Relaxed structures: Hf2TiVO8

One point defect at a time was put into Hf2TiVO8: O vacancy (site 1 of 8); O vacancy (site 6 of 8). The perfect cell has 24 atoms. Its lattice was held, and the atoms relaxed.

Hf2TiVO8 (Pm), spin-polarized, relaxed in PBEsol:
{"group": "Pm", "cell": {"a": 6.202, "b": 3.869, "c": 9.147, "beta": 90.75}, "sites": [["Hf", "1a", 0.0007, 0, 0.6345], ["Hf", "1b", 0.4975, 0.5, 0.1406], ["O", "1a", 0.2646, 0, 0.7558], ["O", "1a", 0.4671, 0, 0.0791], ["O", "1a", 0.7411, 0, 0.7509], ["O", "1a", 0.9824, 0, 0.4084], ["O", "1b", 0.015, 0.5, 0.5721], ["O", "1b", 0.2403, 0.5, 0.2688], ["O", "1b", 0.5225, 0.5, 0.9141], ["O", "1b", 0.7622, 0.5, 0.251], ["Ti", "1a", 0.5048, 0, 0.8631], ["V", "1b", 0.0019, 0.5, 0.3616]]}

A neutral O vacancy (site 1 of 8) in Hf2TiVO8 (Pm), 24-atom cell, spin-polarized, relaxed in PBEsol:
23
Lattice="-6.2015 3.8688 0.0408 6.2015 3.8688 -0.0408 0.0588 3.8688 -9.1467" pbc="T T T"
O 3.262 7.763 -8.47
O -2.94 7.712 -8.429
Hf 3.151 5.803 -7.877
Hf -3.057 5.803 -7.846
O -1.381 5.803 -6.797
O 1.557 5.803 -6.814
O 1.54 9.672 -6.825
O 4.766 5.803 -6.735
V 0.038 5.803 -5.846
V 0.068 9.672 -5.83
O 0.148 3.882 -5.401
O 0.148 7.724 -5.401
O 0.078 1.934 -3.895
O -0.255 5.803 -3.921
Hf -0.023 3.879 -3.332
Hf -0.023 7.727 -3.332
O 4.556 4.015 -2.271
O -1.645 3.723 -2.23
O 1.57 4.062 -2.232
O 1.57 7.545 -2.232
Ti 3.079 3.837 -1.288
Ti -3.122 3.901 -1.247
O -3.209 5.803 -0.78

A neutral O vacancy (site 6 of 8) in Hf2TiVO8 (Pm), 24-atom cell, spin-polarized, relaxed in PBEsol:
23
Lattice="-6.2015 3.8688 0.0408 6.2015 3.8688 -0.0408 0.0588 3.8688 -9.1467" pbc="T T T"
O 2.884 7.738 -8.463
O -3.143 7.738 -8.431
Hf -3.084 5.789 -7.853
Hf 3.118 5.817 -7.894
O -1.467 5.749 -6.797
O 4.734 5.857 -6.838
O -4.708 5.834 -6.697
O 1.494 5.772 -6.738
V 0.04 5.776 -5.818
V 0.04 9.699 -5.818
O -0.092 7.738 -5.389
O -0.039 3.869 -5.338
O 0.228 1.951 -3.874
O 0.228 5.787 -3.874
Hf 0.139 3.869 -3.266
Hf 0.014 7.738 -3.345
O 4.494 3.869 -2.456
O -4.528 3.869 -2.219
O -1.461 3.869 -2.175
Ti -3.04 3.869 -1.255
Ti 3.103 3.869 -1.308
O 3.149 5.783 -0.854
O -3.052 5.824 -0.813
